Crystal record: Pt2NiCu5 (C2/m)

Pt2NiCu5 was modelled from Co2NiCu5 (C2/m; itself made from Cu by substitution) by replacing Co by Pt.

How was it computed?
We optimised the atoms and lattice with plane-wave PBEsol in VASP, keeping the symmetry. For comparison we relaxed it with the machine-learned potential PET-OMat-S.

Computing times, on virtual CPUs of a shared Intel Xeon server
Method | k-points | One run
PBEsol (VASP) | 10×10×10 | 2 min on 8 CPUs
PET-OMat-S | n/a | under 1 s on 1 CPU
One run is the wall time to compute the 8-atom cell from scratch, at fixed geometry with those k-points, plus any analysis of its bands, orbitals and charges, which differs between methods.

A machine-learned potential finds that this structure, once disturbed, distorts and gains at least 60 meV per atom. The properties listed below are for a state with no moment on Ni. The density of states is a broadened average over interpolated bands, and can be 20% or more from the value at the Fermi level itself.

Where are the atoms?
The crystal is monoclinic (C2/m). Its primitive cell in fractional coordinates:
a, b, c = 5.049, 5.049, 5.048 Å; α, β, γ = 105.1°, 105.1°, 116.75°
Pt 0 0 0.5
Pt 0.5 0.5 0
Ni 0 0 0
Cu 0.5 0 0
Cu 0.5 0 0.5
Cu 0 0.5 0
Cu 0 0.5 0.5
Cu 0.5 0.5 0.5

What does the calculation predict?
Property | PBEsol | PET-OMat-S
Formation energy (eV/atom) | −0.024 | −0.035
Volume per atom (Å³) | 12.47 | 12.95
Density of states at E_F (states/eV per atom) | 0.52 | n/a

It has no band gap in PBEsol, and the states at the Fermi level are mainly Ni d, Pt d and Cu d.

What is known of its stability?
At 0 K, PET-OMat-S finds it unstable against strain.